Crystal record: InGa3AlP5 (R3m)

This crystal was built from InGa3AlAs5 (R3m; itself made from GaAs by substitution) by replacing As by P.

Method
VASP relaxed the cell in PBE, with PBE PAW potentials (Al, P, Ga_d, In_d), a 520 eV cutoff, Gaussian smearing of 0.02 eV. That geometry also served for r2SCAN+rVV10 (VASP). A copy was also relaxed with the machine-learned potential PET-OMat-S.

Computing times, on virtual CPUs of a shared server
Method | k-points | One run
PBE (VASP) | 7×7×7 | 3.6 min on 4 CPUs
r2SCAN+rVV10 (VASP) | 7×7×7 | 7.4 min on 12 CPUs
PET-OMat-S | n/a | under 1 s on 1 CPU
One run is the wall time to compute the 10-atom cell from scratch, at fixed geometry with those k-points, plus any analysis of its bands, orbitals and charges, which differs between methods.

The formation energy's elemental references include orthorhombic P.

Structure
data_InGa3AlP5
_symmetry_space_group_name_H-M 'R3m'
_symmetry_Int_Tables_number 160
_cell_length_a 3.954
_cell_length_b 3.954
_cell_length_c 48.58
_cell_angle_alpha 90
_cell_angle_beta 90
_cell_angle_gamma 120
loop_
_atom_site_label
_atom_site_fract_x
_atom_site_fract_y
_atom_site_fract_z
Al1 0 0 0.0026
Ga1 0 0 0.1975
Ga2 0 0 0.7991
Ga3 0 0 0.4007
P1 0 0 0.9539
P2 0 0 0.5468
P3 0 0 0.1484
P4 0 0 0.7501
P5 0 0 0.3515
In1 0 0 0.5996

Properties
Band gap (eV): PBE gives 1.12, r2SCAN+rVV10 gives 1.50
Formation energy (eV/atom): PBE gives −0.404, PET-OMat-S gives −0.404
Volume per atom (Å³): PBE gives 21.92, PET-OMat-S gives 21.93
Bulk modulus (GPa): PET-OMat-S gives 73
Harmonic-mean electron mass (m_e): PBE gives 0.123, r2SCAN+rVV10 gives 0.165

In PBE the gap is direct; the valence edge is mainly P p; the conduction edge is mainly Ga s and P s.

Stability
At 0 K, PET-OMat-S finds no imaginary vibration in a supercell of 40 atoms.